Hf4SiC2P (P-6m2)

Hf4SiC2P was derived from Nb4SiC2P (P-6m2) by replacing Nb by Hf.

We optimised the atoms and lattice with plane-wave r2SCAN in our DFT code, keeping the symmetry. For comparison we relaxed it with PBEsol (our DFT code).

Computing times, on virtual CPUs of a shared Intel Xeon server
Method | k-points | One run
r2SCAN (our DFT code) | 13×13×3 | 2 min on 1 CPU
PBEsol (our DFT code) | 13×13×3 | 69 s on 1 CPU
SCAN (GPAW) | 13×13×3 | not given
HISS+SOC (our DFT code) | 11×11×3 | 5.8 min on 16 CPUs
HSE06 (our DFT code) | 11×11×3 | 68 s on 8 CPUs
One run is the wall time to compute the 8-atom cell from scratch, at fixed geometry with those k-points, plus any analysis of its bands, orbitals and charges, which differs between methods.

The formation energy's elemental references include diamond-cubic C and orthorhombic P. The resistivity is only the part that phonons cause in a perfect, ordered crystal, by the Boltzmann equation with harmonic phonons and no thermal expansion. In tests, half of 74 compounds measured 1.1 to 2 times r2SCAN's value, or 1.2 to 2.1 times PBEsol's, in part from their defects. A quarter measured more, carbides often several times as much, and a few about a third less than was computed. Spin-orbit coupling is left out, and can matter with Hf: in tests with Ta, W, Re, Ir and Pt, leaving it out put the resistivity 4 to 36% low. The mean over directions is the inverse of the mean conductivity, and is near a polycrystal's value.

The crystal is hexagonal (P-6m2). Its primitive cell in POSCAR format:
Hf4SiC2P
1.0
3.3529 0 0
-1.6765 2.9037 0
0 0 12.5959
C Si P Hf
2 1 1 4
Direct
0.6667 0.3333 0.2596
0.6667 0.3333 0.7404
0 0 0
0.3333 0.6667 0.5
0 0 0.3604
0 0 0.6396
0.3333 0.6667 0.1605
0.3333 0.6667 0.8395

Property | r2SCAN | PBEsol
Formation energy (eV/atom) | −1.064 | −1.015
Volume per atom (Å³) | 15.33 | 14.98
Resistivity from phonons at 300 K (mean over directions), in μΩ cm | 36.6 | 30.3
Bulk modulus (GPa) | n/a | 181

It has no band gap in r2SCAN, and the states at the Fermi level are mainly Hf d. It has none in HISS+SOC or HSE06 either.

At 0 K, r2SCAN finds no imaginary vibration in a supercell of 400 atoms.